Relaxed structures: CdZnS2

Biaxial strain was applied to CdZnS2 in the (0001) plane. Positive strain is tensile. Indices refer to the conventional cell of the ordered crystal (P3m1). The atoms and the rest of the lattice relaxed, so that the only stress is the imposed one.

CdZnS2 (P3m1), relaxed in LDA (SIESTA):
{"group": "P3m1", "cell": {"a": 3.908, "c": 19.451}, "sites": [["Cd", "1a", 0, 0, 0.823], ["Cd", "1b", "1/3", "2/3", 0.0017], ["Cd", "1b", "1/3", "2/3", 0.3347], ["S", "1a", 0, 0, 0.0521], ["S", "1a", 0, 0, 0.3854], ["S", "1a", 0, 0, 0.695], ["S", "1b", "1/3", "2/3", 0.2067], ["S", "1b", "1/3", "2/3", 0.5397], ["S", "1b", "1/3", "2/3", 0.8741], ["Zn", "1a", 0, 0, 0.1708], ["Zn", "1a", 0, 0, 0.5041], ["Zn", "1b", "1/3", "2/3", 0.6588]]}

CdZnS2 (P3m1), -2% biaxial strain in the (0001) plane, relaxed in PBEsol (VASP):
{"group": "P3m1", "cell": {"a": 3.859, "c": 19.893}, "sites": [["Cd", "1a", 0, 0, 0.8209], ["Cd", "1b", "1/3", "2/3", 0.0003], ["Cd", "1b", "1/3", "2/3", 0.3334], ["S", "1a", 0, 0, 0.0542], ["S", "1a", 0, 0, 0.3875], ["S", "1a", 0, 0, 0.6952], ["S", "1b", "1/3", "2/3", 0.2077], ["S", "1b", "1/3", "2/3", 0.5408], ["S", "1b", "1/3", "2/3", 0.8752], ["Zn", "1a", 0, 0, 0.1702], ["Zn", "1a", 0, 0, 0.5034], ["Zn", "1b", "1/3", "2/3", 0.6572]]}

CdZnS2 (P3m1), -2% biaxial strain in the (0001) plane, relaxed in LDA (SIESTA):
{"group": "P3m1", "cell": {"a": 3.83, "c": 19.765}, "sites": [["Cd", "1a", 0, 0, 0.8213], ["Cd", "1b", "1/3", "2/3", 0.0002], ["Cd", "1b", "1/3", "2/3", 0.3333], ["S", "1a", 0, 0, 0.0537], ["S", "1a", 0, 0, 0.3869], ["S", "1a", 0, 0, 0.6959], ["S", "1b", "1/3", "2/3", 0.2079], ["S", "1b", "1/3", "2/3", 0.5409], ["S", "1b", "1/3", "2/3", 0.8753], ["Zn", "1a", 0, 0, 0.17], ["Zn", "1a", 0, 0, 0.5032], ["Zn", "1b", "1/3", "2/3", 0.6575]]}

CdZnS2 (P3m1), -1% biaxial strain in the (0001) plane, relaxed in PBEsol (VASP):
{"group": "P3m1", "cell": {"a": 3.898, "c": 19.748}, "sites": [["Cd", "1a", 0, 0, 0.8218], ["Cd", "1b", "1/3", "2/3", 0.0011], ["Cd", "1b", "1/3", "2/3", 0.3341], ["S", "1a", 0, 0, 0.0535], ["S", "1a", 0, 0, 0.3867], ["S", "1a", 0, 0, 0.6948], ["S", "1b", "1/3", "2/3", 0.2071], ["S", "1b", "1/3", "2/3", 0.5402], ["S", "1b", "1/3", "2/3", 0.8747], ["Zn", "1a", 0, 0, 0.1705], ["Zn", "1a", 0, 0, 0.5037], ["Zn", "1b", "1/3", "2/3", 0.6577]]}

CdZnS2 (P3m1), -1% biaxial strain in the (0001) plane, relaxed in LDA (SIESTA):
{"group": "P3m1", "cell": {"a": 3.869, "c": 19.608}, "sites": [["Cd", "1a", 0, 0, 0.8222], ["Cd", "1b", "1/3", "2/3", 0.0009], ["Cd", "1b", "1/3", "2/3", 0.334], ["S", "1a", 0, 0, 0.0529], ["S", "1a", 0, 0, 0.3861], ["S", "1a", 0, 0, 0.6954], ["S", "1b", "1/3", "2/3", 0.2073], ["S", "1b", "1/3", "2/3", 0.5403], ["S", "1b", "1/3", "2/3", 0.8747], ["Zn", "1a", 0, 0, 0.1704], ["Zn", "1a", 0, 0, 0.5035], ["Zn", "1b", "1/3", "2/3", 0.6582]]}

CdZnS2 (P3m1), +1% biaxial strain in the (0001) plane, relaxed in PBEsol (VASP):
{"group": "P3m1", "cell": {"a": 3.977, "c": 19.458}, "sites": [["Cd", "1a", 0, 0, 0.8236], ["Cd", "1b", "1/3", "2/3", 0.0025], ["Cd", "1b", "1/3", "2/3", 0.3355], ["S", "1a", 0, 0, 0.052], ["S", "1a", 0, 0, 0.3852], ["S", "1a", 0, 0, 0.6941], ["S", "1b", "1/3", "2/3", 0.206], ["S", "1b", "1/3", "2/3", 0.5392], ["S", "1b", "1/3", "2/3", 0.8736], ["Zn", "1a", 0, 0, 0.1711], ["Zn", "1a", 0, 0, 0.5044], ["Zn", "1b", "1/3", "2/3", 0.6588]]}

CdZnS2 (P3m1), +1% biaxial strain in the (0001) plane, relaxed in LDA (SIESTA):
{"group": "P3m1", "cell": {"a": 3.947, "c": 19.294}, "sites": [["Cd", "1a", 0, 0, 0.8238], ["Cd", "1b", "1/3", "2/3", 0.0024], ["Cd", "1b", "1/3", "2/3", 0.3354], ["S", "1a", 0, 0, 0.0514], ["S", "1a", 0, 0, 0.3846], ["S", "1a", 0, 0, 0.6945], ["S", "1b", "1/3", "2/3", 0.2061], ["S", "1b", "1/3", "2/3", 0.5391], ["S", "1b", "1/3", "2/3", 0.8735], ["Zn", "1a", 0, 0, 0.1713], ["Zn", "1a", 0, 0, 0.5045], ["Zn", "1b", "1/3", "2/3", 0.6593]]}

CdZnS2 (P3m1), +2% biaxial strain in the (0001) plane, relaxed in PBEsol (VASP):
{"group": "P3m1", "cell": {"a": 4.016, "c": 19.314}, "sites": [["Cd", "1a", 0, 0, 0.8245], ["Cd", "1b", "1/3", "2/3", 0.0033], ["Cd", "1b", "1/3", "2/3", 0.3362], ["S", "1a", 0, 0, 0.0513], ["S", "1a", 0, 0, 0.3844], ["S", "1a", 0, 0, 0.6938], ["S", "1b", "1/3", "2/3", 0.2055], ["S", "1b", "1/3", "2/3", 0.5386], ["S", "1b", "1/3", "2/3", 0.8731], ["Zn", "1a", 0, 0, 0.1715], ["Zn", "1a", 0, 0, 0.5047], ["Zn", "1b", "1/3", "2/3", 0.6592]]}

CdZnS2 (P3m1), +2% biaxial strain in the (0001) plane, relaxed in LDA (SIESTA):
{"group": "P3m1", "cell": {"a": 3.986, "c": 19.137}, "sites": [["Cd", "1a", 0, 0, 0.8248], ["Cd", "1b", "1/3", "2/3", 0.0032], ["Cd", "1b", "1/3", "2/3", 0.3361], ["S", "1a", 0, 0, 0.0506], ["S", "1a", 0, 0, 0.3838], ["S", "1a", 0, 0, 0.6941], ["S", "1b", "1/3", "2/3", 0.2055], ["S", "1b", "1/3", "2/3", 0.5386], ["S", "1b", "1/3", "2/3", 0.8729], ["Zn", "1a", 0, 0, 0.1716], ["Zn", "1a", 0, 0, 0.5049], ["Zn", "1b", "1/3", "2/3", 0.6599]]}

CdZnS2 (P3m1), +2% biaxial strain in the (0001) plane, other dimensions held, relaxed in PBEsol (VASP):
{"group": "P3m1", "cell": {"a": 4.016, "c": 19.603}, "sites": [["Cd", "1a", 0, 0, 0.8241], ["Cd", "1b", "1/3", "2/3", 0.0028], ["Cd", "1b", "1/3", "2/3", 0.3358], ["S", "1a", 0, 0, 0.0516], ["S", "1a", 0, 0, 0.3849], ["S", "1a", 0, 0, 0.6944], ["S", "1b", "1/3", "2/3", 0.2061], ["S", "1b", "1/3", "2/3", 0.5392], ["S", "1b", "1/3", "2/3", 0.8736], ["Zn", "1a", 0, 0, 0.1708], ["Zn", "1a", 0, 0, 0.5041], ["Zn", "1b", "1/3", "2/3", 0.6588]]}

CdZnS2 (P3m1), +2% biaxial strain in the (0001) plane, other dimensions held, relaxed in LDA (SIESTA):
{"group": "P3m1", "cell": {"a": 3.986, "c": 19.452}, "sites": [["Cd", "1a", 0, 0, 0.8244], ["Cd", "1b", "1/3", "2/3", 0.0026], ["Cd", "1b", "1/3", "2/3", 0.3357], ["S", "1a", 0, 0, 0.051], ["S", "1a", 0, 0, 0.3843], ["S", "1a", 0, 0, 0.6948], ["S", "1b", "1/3", "2/3", 0.2061], ["S", "1b", "1/3", "2/3", 0.5391], ["S", "1b", "1/3", "2/3", 0.8735], ["Zn", "1a", 0, 0, 0.1709], ["Zn", "1a", 0, 0, 0.5042], ["Zn", "1b", "1/3", "2/3", 0.6593]]}
